Relaxed structures: YScSe2

In YScSe2, every Y atom was replaced by La or Lu. Each began in the structure of YScSe2, and the atoms and the lattice relaxed within its symmetry.

YScSe2 (R3m), relaxed in optB86b-vdW (VASP):
{"group": "R3m", "cell": {"a": 3.85, "c": 20.552}, "sites": [["Sc", "3a", 0, 0, 0.1759], ["Se", "3a", 0, 0, 0.5808], ["Se", "3a", 0, 0, 0.7603], ["Y", "3a", 0, 0, 0.0002]]}

YScSe2 (R3m), relaxed in mBEEF (VASP):
{"group": "R3m", "cell": {"a": 3.889, "c": 20.59}, "sites": [["Sc", "3a", 0, 0, 0.1763], ["Se", "3a", 0, 0, 0.5804], ["Se", "3a", 0, 0, 0.7605], ["Y", "3a", 0, 0, 0.9999]]}

YScSe2 (R3m), relaxed in r2SCAN+SOC (our DFT code):
{"group": "R3m", "cell": {"a": 3.878, "c": 20.545}, "sites": [["Sc", "3a", 0, 0, 0.8237], ["Se", "3a", 0, 0, 0.2395], ["Se", "3a", 0, 0, 0.4197], ["Y", "3a", 0, 0, 0]]}

YScSe2 (R3m), relaxed in HISS (our DFT code):
{"group": "R3m", "cell": {"a": 3.861, "c": 20.439}, "sites": [["Sc", "3a", 0, 0, 0.1765], ["Se", "3a", 0, 0, 0.5799], ["Se", "3a", 0, 0, 0.7608], ["Y", "3a", 0, 0, 0]]}

YScSe2 (R3m), relaxed in HSE06 (our DFT code):
{"group": "R3m", "cell": {"a": 3.864, "c": 20.448}, "sites": [["Sc", "3a", 0, 0, 0.8234], ["Se", "3a", 0, 0, 0.2395], ["Se", "3a", 0, 0, 0.4197], ["Y", "3a", 0, 0, 0.0002]]}

LaScSe2 (R3m), relaxed in PBEsol (our DFT code):
{"group": "R3m", "cell": {"a": 3.922, "c": 21.089}, "sites": [["La", "3a", 0, 0, 0.9995], ["Sc", "3a", 0, 0, 0.8246], ["Se", "3a", 0, 0, 0.2346], ["Se", "3a", 0, 0, 0.4241]]}

LaScSe2 (R3m), relaxed in optB86b-vdW (VASP):
{"group": "R3m", "cell": {"a": 3.951, "c": 21.314}, "sites": [["La", "3a", 0, 0, 0.0007], ["Sc", "3a", 0, 0, 0.1753], ["Se", "3a", 0, 0, 0.5756], ["Se", "3a", 0, 0, 0.7656]]}

LaScSe2 (R3m), relaxed in mBEEF (VASP):
{"group": "R3m", "cell": {"a": 3.994, "c": 21.258}, "sites": [["La", "3a", 0, 0, 0.9997], ["Sc", "3a", 0, 0, 0.8244], ["Se", "3a", 0, 0, 0.2344], ["Se", "3a", 0, 0, 0.4243]]}

LaScSe2 (R3m), relaxed in r2SCAN+SOC (our DFT code):
{"group": "R3m", "cell": {"a": 3.984, "c": 21.337}, "sites": [["La", "3a", 0, 0, 0.0005], ["Sc", "3a", 0, 0, 0.1756], ["Se", "3a", 0, 0, 0.5751], ["Se", "3a", 0, 0, 0.766]]}

LaScSe2 (R3m), relaxed in HISS (our DFT code):
{"group": "R3m", "cell": {"a": 3.97, "c": 21.23}, "sites": [["La", "3a", 0, 0, 0.0005], ["Sc", "3a", 0, 0, 0.1759], ["Se", "3a", 0, 0, 0.5745], ["Se", "3a", 0, 0, 0.7664]]}

LaScSe2 (R3m), relaxed in HSE06 (our DFT code):
{"group": "R3m", "cell": {"a": 3.974, "c": 21.181}, "sites": [["La", "3a", 0, 0, 0.0002], ["Sc", "3a", 0, 0, 0.1761], ["Se", "3a", 0, 0, 0.575], ["Se", "3a", 0, 0, 0.7659]]}

LuScSe2 (R3m), relaxed in PBEsol (our DFT code) (doubtful: two programs disagree under PBEsol):
{"group": "R3m", "cell": {"a": 3.754, "c": 20.297}, "sites": [["Lu", "3a", 0, 0, 0.0002], ["Sc", "3a", 0, 0, 0.1757], ["Se", "3a", 0, 0, 0.5832], ["Se", "3a", 0, 0, 0.758]]}

LuScSe2 (R3m), relaxed in optB86b-vdW (VASP):
{"group": "R3m", "cell": {"a": 3.78, "c": 20.549}, "sites": [["Lu", "3a", 0, 0, 0.0005], ["Sc", "3a", 0, 0, 0.1754], ["Se", "3a", 0, 0, 0.583], ["Se", "3a", 0, 0, 0.7583]]}

LuScSe2 (R3m), relaxed in mBEEF (VASP):
{"group": "R3m", "cell": {"a": 3.797, "c": 20.543}, "sites": [["Lu", "3a", 0, 0, 0.0001], ["Sc", "3a", 0, 0, 0.8241], ["Se", "3a", 0, 0, 0.2422], ["Se", "3a", 0, 0, 0.4165]]}

LuScSe2 (R3m), relaxed in r2SCAN+SOC (our DFT code):
{"group": "R3m", "cell": {"a": 3.803, "c": 20.455}, "sites": [["Lu", "3a", 0, 0, 0.0002], ["Sc", "3a", 0, 0, 0.176], ["Se", "3a", 0, 0, 0.5829], ["Se", "3a", 0, 0, 0.7581]]}

LuScSe2 (R3m), relaxed in HISS (our DFT code):
{"group": "R3m", "cell": {"a": 3.797, "c": 20.416}, "sites": [["Lu", "3a", 0, 0, 0.9999], ["Sc", "3a", 0, 0, 0.8239], ["Se", "3a", 0, 0, 0.2411], ["Se", "3a", 0, 0, 0.418]]}

LuScSe2 (R3m), relaxed in HSE06 (our DFT code):
{"group": "R3m", "cell": {"a": 3.803, "c": 20.449}, "sites": [["Lu", "3a", 0, 0, 0.9999], ["Sc", "3a", 0, 0, 0.8239], ["Se", "3a", 0, 0, 0.2412], ["Se", "3a", 0, 0, 0.4178]]}

LaScSe2 (R3m), held on the lattice of YScSe2, relaxed in r2SCAN (our DFT code):
{"group": "R3m", "cell": {"a": 3.877, "c": 20.548}, "sites": [["La", "3a", 0, 0, 0.0005], ["Sc", "3a", 0, 0, 0.1755], ["Se", "3a", 0, 0, 0.5753], ["Se", "3a", 0, 0, 0.7658]]}

LaScSe2 (R3m), held on the lattice of YScSe2, relaxed in PBEsol (our DFT code):
{"group": "R3m", "cell": {"a": 3.824, "c": 20.34}, "sites": [["La", "3a", 0, 0, 0.9994], ["Sc", "3a", 0, 0, 0.8247], ["Se", "3a", 0, 0, 0.2346], ["Se", "3a", 0, 0, 0.4241]]}

LaScSe2 (R3m), held on the lattice of YScSe2, relaxed in optB86b-vdW (VASP):
{"group": "R3m", "cell": {"a": 3.85, "c": 20.552}, "sites": [["La", "3a", 0, 0, 0.0007], ["Sc", "3a", 0, 0, 0.1752], ["Se", "3a", 0, 0, 0.5757], ["Se", "3a", 0, 0, 0.7656]]}

LaScSe2 (R3m), held on the lattice of YScSe2, relaxed in mBEEF (VASP):
{"group": "R3m", "cell": {"a": 3.889, "c": 20.59}, "sites": [["La", "3a", 0, 0, 0.9997], ["Sc", "3a", 0, 0, 0.8244], ["Se", "3a", 0, 0, 0.2348], ["Se", "3a", 0, 0, 0.4239]]}

LaScSe2 (R3m), held on the lattice of YScSe2, relaxed in r2SCAN+SOC (our DFT code):
{"group": "R3m", "cell": {"a": 3.878, "c": 20.545}, "sites": [["La", "3a", 0, 0, 0.0005], ["Sc", "3a", 0, 0, 0.1755], ["Se", "3a", 0, 0, 0.5753], ["Se", "3a", 0, 0, 0.7658]]}

LaScSe2 (R3m), held on the lattice of YScSe2, relaxed in HISS (our DFT code):
{"group": "R3m", "cell": {"a": 3.861, "c": 20.438}, "sites": [["La", "3a", 0, 0, 0.9996], ["Sc", "3a", 0, 0, 0.8243], ["Se", "3a", 0, 0, 0.2339], ["Se", "3a", 0, 0, 0.4251]]}

LaScSe2 (R3m), held on the lattice of YScSe2, relaxed in HSE06 (our DFT code):
{"group": "R3m", "cell": {"a": 3.864, "c": 20.446}, "sites": [["La", "3a", 0, 0, 0.9997], ["Sc", "3a", 0, 0, 0.8241], ["Se", "3a", 0, 0, 0.2343], ["Se", "3a", 0, 0, 0.4247]]}
